Relaxed structures: Li2TaO3

One point defect at a time was put into Li2TaO3: Li vacancy (site 3 of 3); O vacancy (site 1 of 2); Ta vacancy. The perfect cell has 36 atoms. Its lattice was held, and the atoms relaxed.

A neutral Li vacancy (site 3 of 3) in Li2TaO3 (C2/m), 36-atom cell, spin-polarized, relaxed in r2SCAN (VASP):
35
Lattice="0.9949 -4.394 4.9812 0.9949 4.394 4.9812 -6.852 0 4.9812" pbc="T T T"
Ta -0.81 -1.315 2.491
Ta -0.81 1.318 2.491
Li -3.46 -0.013 2.596
O 0.204 -2.858 3.604
O 0.184 2.875 3.613
O 0.072 0.008 3.823
Li 0.981 -1.361 4.962
Li -6.792 -0.017 4.99
Li -1.68 -0.017 4.972
Li -4.236 1.222 4.981
O -3.251 0.036 6.198
O -0.81 -1.519 6.35
O -3.36 -2.923 6.411
O -0.829 1.536 6.358
O -3.417 2.881 6.376
Li -5.013 -0.013 7.367
Ta -2.435 -1.346 7.453
Li 0.185 0.032 7.472
Ta -2.437 1.383 7.521
O -4.118 1.471 8.533
O -1.443 -2.869 8.592
O -4.061 -1.513 8.568
O -1.412 2.863 8.593
O -4.227 -4.358 8.746
O -1.567 -0.005 8.78
Li -5.811 1.391 9.927
Li -0.612 -1.361 9.981
Li -3.241 0.028 9.962
Li -0.672 1.391 9.998
O -4.916 -0.005 11.145
O 0.297 0.008 11.12
O -5.04 -2.869 11.333
O -5.071 2.863 11.332
Ta -4.046 1.383 12.404
Ta -4.048 -1.346 12.472

A neutral Li vacancy (site 3 of 3) in Li2TaO3 (C2/m), 36-atom cell, spin-polarized, relaxed in PBEsol (Quantum ESPRESSO):
35
Lattice="0.9904 -4.384 4.9715 0.9904 4.384 4.9715 -6.8363 0 4.9746" pbc="T T T"
Ta -0.809 -1.327 2.486
Ta -0.809 1.33 2.486
Li -3.449 -0.01 2.621
O 0.198 -2.848 3.592
O 0.174 2.869 3.6
O 0.06 0.01 3.809
Li -6.797 -0.016 4.971
Li -1.658 -0.016 4.976
Li -4.227 1.218 4.974
O -3.239 0.038 6.185
O -0.802 -1.515 6.344
O -3.347 -2.909 6.4
O -0.826 1.536 6.352
O -3.408 2.875 6.362
Li -5.006 -0.01 7.327
Ta -2.432 -1.339 7.447
Li 0.181 0.026 7.458
Ta -2.437 1.384 7.516
O -4.117 1.475 8.519
O -1.443 -2.855 8.582
O -4.057 -1.509 8.557
O -1.413 2.856 8.584
O -4.226 -4.346 8.733
O -1.572 -0.003 8.776
Li -5.847 -1.371 9.918
Li -3.237 0.004 9.945
Li -5.779 1.38 9.898
Li -0.627 -1.371 9.972
Li -0.696 1.38 9.992
O -4.902 -0.003 11.114
O 0.302 0.01 11.107
O -5.031 -2.855 11.308
O -5.061 2.856 11.306
Ta -4.042 -1.339 12.443
Ta -4.037 1.384 12.374

A neutral O vacancy (site 1 of 2) in Li2TaO3 (C2/m), 36-atom cell, relaxed in r2SCAN (VASP):
35
Lattice="0.9949 -4.394 4.9812 0.9949 4.394 4.9812 -6.852 0 4.9812" pbc="T T T"
Ta -0.795 -1.327 2.533
Li -3.404 0 2.48
Ta -0.795 1.327 2.533
O 0.204 -2.861 3.632
O 0.204 2.861 3.632
O -5.138 0 3.816
Li -4.198 -1.389 4.953
Li -6.845 0 5.009
Li -1.71 0 4.976
Li -4.198 1.389 4.953
O -3.383 0 6.163
O -3.442 -2.869 6.335
O -0.859 -1.504 6.311
O -0.859 1.504 6.311
O -3.442 2.869 6.335
Li -4.995 0 7.378
Li 0.184 0 7.391
Ta -2.422 -1.316 7.465
Ta -2.422 1.316 7.465
O -1.43 -2.864 8.614
O -4.048 -1.529 8.606
O -4.048 1.529 8.606
O -1.43 2.864 8.614
O -1.525 0 8.793
Li -3.279 0 9.936
Li -5.828 -1.429 9.978
Li -0.62 -1.359 9.982
Li -5.828 1.429 9.978
Li -0.62 1.359 9.982
O -4.981 0 11.131
O 0.293 0 11.181
O -5.066 -2.868 11.353
O -5.066 2.868 11.353
Ta -4.04 -1.319 12.454
Ta -4.04 1.319 12.454

A neutral O vacancy (site 1 of 2) in Li2TaO3 (C2/m), 36-atom cell, relaxed in PBEsol (Quantum ESPRESSO):
35
Lattice="0.9904 -4.384 4.9715 0.9904 4.384 4.9715 -6.8363 0 4.9746" pbc="T T T"
Li -0.012 0 0.014
Ta -0.794 -1.333 2.525
Li -3.394 0 2.471
Ta -0.794 1.333 2.525
O 0.201 -2.844 3.627
O 0.201 2.844 3.627
O -5.137 0 3.81
Li -4.198 -1.378 4.949
Li -4.198 1.378 4.949
Li -1.694 0 4.953
O -3.373 0 6.153
O -3.426 -2.86 6.321
O -0.852 -1.514 6.295
O -0.852 1.514 6.295
O -3.426 2.86 6.321
Ta -2.417 -1.319 7.449
Li -4.983 0 7.384
Li 0.177 0 7.404
Ta -2.417 1.319 7.449
O -1.433 -2.849 8.601
O -4.045 -1.527 8.586
O -4.045 1.527 8.586
O -1.433 2.849 8.601
O -1.52 0 8.768
Li -3.272 0 9.919
Li -5.832 -1.423 9.971
Li -0.631 -1.37 9.96
Li -5.832 1.423 9.971
Li -0.631 1.37 9.96
O -4.965 0 11.118
O 0.296 0 11.158
O -5.047 -2.854 11.339
O -5.047 2.854 11.339
Ta -4.03 -1.324 12.43
Ta -4.03 1.324 12.43

A neutral Ta vacancy in Li2TaO3 (C2/m), 36-atom cell, relaxed in r2SCAN (VASP):
35
Lattice="0.9949 -4.394 4.9812 0.9949 4.394 4.9812 -6.852 0 4.9812" pbc="T T T"
O -1.613 0.017 1.305
Li -3.428 0.007 2.515
O -0.008 -0.014 3.641
Li -1.621 -0.05 4.981
Li -4.416 -1.464 5.144
O -3.208 -2.864 6.249
O -3.234 -0.014 6.322
O -0.762 -1.5 6.398
O -5.988 1.54 6.363
O -0.785 1.535 6.361
O -3.391 2.882 6.383
Ta 0.184 -2.932 7.381
Li 0.186 0.007 7.447
Ta -2.637 -1.575 7.488
Li -5.047 -0.024 7.472
Ta 0.391 2.819 7.455
Ta -2.43 1.462 7.563
O -1.484 2.894 8.546
O -1.461 -2.859 8.583
O 1.145 -1.512 8.561
O -4.105 1.54 8.581
O -4.014 -1.436 8.726
O -1.629 0.017 8.658
O 0.961 1.53 8.694
O -4.206 4.305 8.733
Li -5.677 -1.464 9.799
Li 1.917 0.081 9.847
Li -3.459 -3.058 9.911
Li -0.626 -1.337 9.962
Li -5.639 1.336 10.014
Li -0.626 1.42 9.962
Li -3.168 0.081 10.078
O -4.893 -0.089 11.192
O -5.085 2.958 11.199
Ta -4.052 -1.166 12.453

A neutral Ta vacancy in Li2TaO3 (C2/m), 36-atom cell, relaxed in PBEsol (Quantum ESPRESSO):
35
Lattice="0.9904 -4.384 4.9715 0.9904 4.384 4.9715 -6.8363 0 4.9746" pbc="T T T"
O -1.609 0.016 1.331
Li -3.427 0.01 2.508
O -0.024 -0.009 3.627
Li -1.619 -0.076 4.973
Li -4.41 -1.462 5.118
O -3.201 -2.853 6.231
O -3.213 -0.009 6.318
O -0.774 1.54 6.337
O -0.754 -1.501 6.376
O -5.962 1.528 6.351
O -3.377 2.87 6.351
Ta 0.187 -2.909 7.378
Li 0.19 0.01 7.437
Ta 0.382 2.809 7.437
Ta -2.628 -1.575 7.48
Li -5.037 -0.026 7.46
Ta -2.433 1.475 7.539
O -1.493 2.883 8.541
O -1.473 -2.844 8.579
O 1.13 -1.514 8.566
O -1.628 0.016 8.614
O -4.112 1.528 8.568
O -4.014 -1.431 8.71
O 0.954 1.531 8.686
O -4.186 4.291 8.713
Li -5.663 -1.462 9.801
Li 1.935 0.087 9.844
Li -3.429 -3.047 9.893
Li -0.628 -1.339 9.944
Li -0.628 1.43 9.944
Li -3.191 0.087 10.044
Li -5.654 1.337 9.999
O -4.897 -0.093 11.178
O -5.069 2.953 11.181
Ta -4.046 -1.187 12.431
